Relaxed structures: Hf3Ti3O

The amount of Zr in Hf3Ti3O was varied, by putting it in place of one Hf atom (site 2 of 2) in cells of 28 and 14 atoms. In each cell the atoms and the lattice relaxed.

Zr substituting for Hf (site 2 of 2) in Hf3Ti3O (Cm), 8.33% Zr, relaxed in PBE (VASP):
28
Lattice="-5.3959 0 4.9186 5.4163 0 4.9408 0.0102 9.2256 4.9297" pbc="T T T"
Hf -3.527 0 3.651
Zr 1.891 0 3.659
Ti -0.896 1.473 3.665
Ti 1.805 3.151 3.665
Hf -0.827 4.612 3.657
O -0.004 0 4.919
Ti -1.738 0 6.171
Ti 3.675 0 6.198
Hf -4.551 1.593 6.199
Hf 0.858 1.587 6.216
Hf -1.849 3.023 6.212
Hf 3.559 3.024 6.222
Ti 0.96 4.611 6.183
Hf -1.847 6.202 6.211
Hf 0.855 7.633 6.21
Ti -0.872 1.477 8.592
Ti 1.817 3.138 8.598
Hf -0.817 4.613 8.587
Ti -3.589 6.087 8.587
Ti 1.815 6.074 8.595
Ti 4.534 7.749 8.603
Ti -0.886 7.752 8.594
O 0.019 0 9.84
O -2.686 4.614 9.837
O 2.72 4.611 9.848
Ti 0.97 4.615 11.112
Hf -1.838 6.203 11.142
Hf 0.868 7.638 11.145

Zr substituting for Hf (site 2 of 2) in Hf3Ti3O (Cm), 16.7% Zr, relaxed in PBE (VASP):
14
Lattice="-5.4172 0 -0.0108 -2.6986 -4.61 4.9279 -2.6986 4.61 4.9279" pbc="T T T"
Ti -1.747 0 1.237
Ti -3.612 -3.145 3.657
Ti -6.296 -1.474 3.657
Zr -3.519 0 3.651
Ti -6.296 1.474 3.657
Ti -3.612 3.145 3.657
O -5.42 0 4.916
Hf -7.275 -3.017 6.195
Hf -4.567 -1.591 6.216
Ti -7.162 0 6.181
Hf -4.567 1.591 6.216
Hf -7.275 3.017 6.195
Hf -8.945 0 8.578
O -5.399 0 9.834
